Relaxed structures: SrPdAl3

Shear strain was applied to SrPdAl3 between [001] and [110]. The strain is the decrease of the right angle between them, in hundredths of a radian. Only the atoms relaxed in the strained cells.

SrPdAl3 (I4mm), relaxed in LDA (VASP):
{"group": "I4mm", "cell": {"a": 4.299, "c": 10.834}, "sites": [["Al", "2a", 0, 0, 0.3984], ["Al", "4b", 0, 0.5, 0.2458], ["Pd", "2a", 0, 0, 0.6278], ["Sr", "2a", 0, 0, 0.9988]]}

SrPdAl3 (I4mm), relaxed in vdW-DF3-opt1 (Quantum ESPRESSO):
{"group": "I4mm", "cell": {"a": 4.345, "c": 11.002}, "sites": [["Al", "2a", 0, 0, 0.3978], ["Al", "4b", 0, 0.5, 0.2462], ["Pd", "2a", 0, 0, 0.627], ["Sr", "2a", 0, 0, 0.9995]]}

SrPdAl3 (I4mm), relaxed in HISS (our DFT code):
{"group": "I4mm", "cell": {"a": 4.346, "c": 11.037}, "sites": [["Al", "2a", 0, 0, 0.3963], ["Al", "4b", 0, 0.5, 0.2467], ["Pd", "2a", 0, 0, 0.6278], ["Sr", "2a", 0, 0, 0.9991]]}

SrPdAl3 (I4mm), +1.12% shear strain between [001] and [110], relaxed in r2SCAN (our DFT code):
{"group": "Cm", "cell": {"a": 6.157, "b": 6.157, "c": 6.283, "beta": 118.7}, "sites": [["Al", "2a", 0.3959, 0, 0.7924], ["Al", "4b", 0.4966, 0.2509, 0.493], ["Pd", "2a", 0.1283, 0.5, 0.2553], ["Sr", "2a", 0.4992, 0.5, 0.9996]]}

SrPdAl3 (I4mm), +1.12% shear strain between [001] and [110], relaxed in PBEsol (our DFT code):
{"group": "Cm", "cell": {"a": 6.123, "b": 6.123, "c": 6.237, "beta": 118.75}, "sites": [["Al", "2a", 0.3977, 0, 0.796], ["Al", "4b", 0.4961, 0.2508, 0.492], ["Pd", "2a", 0.1285, 0.5, 0.2552], ["Sr", "2a", 0.4984, 0.5, 0.998]]}

SrPdAl3 (I4mm), +1.12% shear strain between [001] and [110], relaxed in vdW-DF3-opt1 (Quantum ESPRESSO):
{"group": "Cm", "cell": {"a": 6.144, "b": 6.144, "c": 6.271, "beta": 118.69}, "sites": [["Al", "2a", 0.3975, 0, 0.7956], ["Al", "4b", 0.4962, 0.2508, 0.4923], ["Pd", "2a", 0.1278, 0.5, 0.2539], ["Sr", "2a", 0.4989, 0.5, 0.999]]}

SrPdAl3 (I4mm), +1.12% shear strain between [001] and [110], relaxed in HSE06 (our DFT code):
{"group": "Cm", "cell": {"a": 6.162, "b": 6.162, "c": 6.287, "beta": 118.7}, "sites": [["Al", "2a", 0.3965, 0, 0.7935], ["Al", "4b", 0.4965, 0.251, 0.4927], ["Pd", "2a", 0.1287, 0.5, 0.2562], ["Sr", "2a", 0.4985, 0.5, 0.9982]]}

SrPdAl3 (I4mm), +1.12% shear strain between [001] and [110], relaxed in HISS (our DFT code):
{"group": "Cm", "cell": {"a": 6.146, "b": 6.146, "c": 6.287, "beta": 118.62}, "sites": [["Al", "2a", 0.396, 0, 0.7926], ["Al", "4b", 0.4968, 0.2511, 0.4934], ["Pd", "2a", 0.1284, 0.5, 0.2556], ["Sr", "2a", 0.4984, 0.5, 0.9982]]}

SrPdAl3 (I4mm), +2.25% shear strain between [001] and [110], relaxed in r2SCAN (our DFT code):
{"group": "Cm", "cell": {"a": 6.157, "b": 6.157, "c": 6.253, "beta": 118.2}, "sites": [["Al", "2a", 0.3957, 0, 0.7924], ["Al", "4b", 0.4967, 0.2518, 0.493], ["Pd", "2a", 0.129, 0.5, 0.2553], ["Sr", "2a", 0.4985, 0.5, 0.9995]]}

SrPdAl3 (I4mm), +2.25% shear strain between [001] and [110], relaxed in PBEsol (our DFT code):
{"group": "Cm", "cell": {"a": 6.123, "b": 6.123, "c": 6.207, "beta": 118.26}, "sites": [["Al", "2a", 0.3973, 0, 0.7961], ["Al", "4b", 0.4961, 0.2516, 0.492], ["Pd", "2a", 0.1294, 0.5, 0.2553], ["Sr", "2a", 0.4976, 0.5, 0.9979]]}

SrPdAl3 (I4mm), +2.25% shear strain between [001] and [110], relaxed in vdW-DF3-opt1 (Quantum ESPRESSO):
{"group": "Cm", "cell": {"a": 6.144, "b": 6.144, "c": 6.241, "beta": 118.19}, "sites": [["Al", "2a", 0.3972, 0, 0.7957], ["Al", "4b", 0.4963, 0.2516, 0.4923], ["Pd", "2a", 0.1287, 0.5, 0.2539], ["Sr", "2a", 0.4982, 0.5, 0.9989]]}

SrPdAl3 (I4mm), +2.25% shear strain between [001] and [110], relaxed in HSE06 (our DFT code):
{"group": "Cm", "cell": {"a": 6.162, "b": 6.162, "c": 6.256, "beta": 118.21}, "sites": [["Al", "2a", 0.3963, 0, 0.7935], ["Al", "4b", 0.4966, 0.252, 0.4926], ["Pd", "2a", 0.1294, 0.5, 0.2562], ["Sr", "2a", 0.4978, 0.5, 0.9982]]}

SrPdAl3 (I4mm), +2.25% shear strain between [001] and [110], relaxed in HISS (our DFT code):
{"group": "Cm", "cell": {"a": 6.147, "b": 6.146, "c": 6.256, "beta": 118.12}, "sites": [["Al", "2a", 0.3958, 0, 0.7926], ["Al", "4b", 0.497, 0.2521, 0.4934], ["Pd", "2a", 0.1291, 0.5, 0.2557], ["Sr", "2a", 0.4977, 0.5, 0.9982]]}

SrPdAl3 (I4mm), +3.38% shear strain between [001] and [110], relaxed in r2SCAN (our DFT code):
{"group": "Cm", "cell": {"a": 6.158, "b": 6.157, "c": 6.222, "beta": 117.7}, "sites": [["Al", "2a", 0.3955, 0, 0.7925], ["Al", "4b", 0.4968, 0.2526, 0.493], ["Pd", "2a", 0.1298, 0.5, 0.2553], ["Sr", "2a", 0.4978, 0.5, 0.9993]]}

SrPdAl3 (I4mm), +3.38% shear strain between [001] and [110], relaxed in PBEsol (our DFT code):
{"group": "Cm", "cell": {"a": 6.124, "b": 6.123, "c": 6.177, "beta": 117.76}, "sites": [["Al", "2a", 0.397, 0, 0.7962], ["Al", "4b", 0.4962, 0.2524, 0.492], ["Pd", "2a", 0.1303, 0.5, 0.2553], ["Sr", "2a", 0.4968, 0.5, 0.9977]]}

SrPdAl3 (I4mm), +3.38% shear strain between [001] and [110], relaxed in LDA (VASP):
{"group": "Cm", "cell": {"a": 6.08, "b": 6.079, "c": 6.122, "beta": 117.82}, "sites": [["Al", "2a", 0.3974, 0, 0.797], ["Al", "4b", 0.4961, 0.2523, 0.4916], ["Pd", "2a", 0.1306, 0.5, 0.2557], ["Sr", "2a", 0.4965, 0.5, 0.9972]]}

SrPdAl3 (I4mm), +3.38% shear strain between [001] and [110], relaxed in vdW-DF3-opt1 (Quantum ESPRESSO):
{"group": "Cm", "cell": {"a": 6.145, "b": 6.144, "c": 6.211, "beta": 117.7}, "sites": [["Al", "2a", 0.3969, 0, 0.7958], ["Al", "4b", 0.4964, 0.2525, 0.4924], ["Pd", "2a", 0.1295, 0.5, 0.2539], ["Sr", "2a", 0.4974, 0.5, 0.9988]]}

SrPdAl3 (I4mm), +3.38% shear strain between [001] and [110], relaxed in HSE06 (our DFT code):
{"group": "Cm", "cell": {"a": 6.163, "b": 6.162, "c": 6.226, "beta": 117.71}, "sites": [["Al", "2a", 0.3961, 0, 0.7936], ["Al", "4b", 0.4967, 0.2529, 0.4926], ["Pd", "2a", 0.1301, 0.5, 0.2563], ["Sr", "2a", 0.497, 0.5, 0.998]]}

SrPdAl3 (I4mm), +3.38% shear strain between [001] and [110], relaxed in HISS (our DFT code):
{"group": "Cm", "cell": {"a": 6.147, "b": 6.146, "c": 6.226, "beta": 117.63}, "sites": [["Al", "2a", 0.3956, 0, 0.7927], ["Al", "4b", 0.4971, 0.2529, 0.4934], ["Pd", "2a", 0.1298, 0.5, 0.2557], ["Sr", "2a", 0.4969, 0.5, 0.998]]}
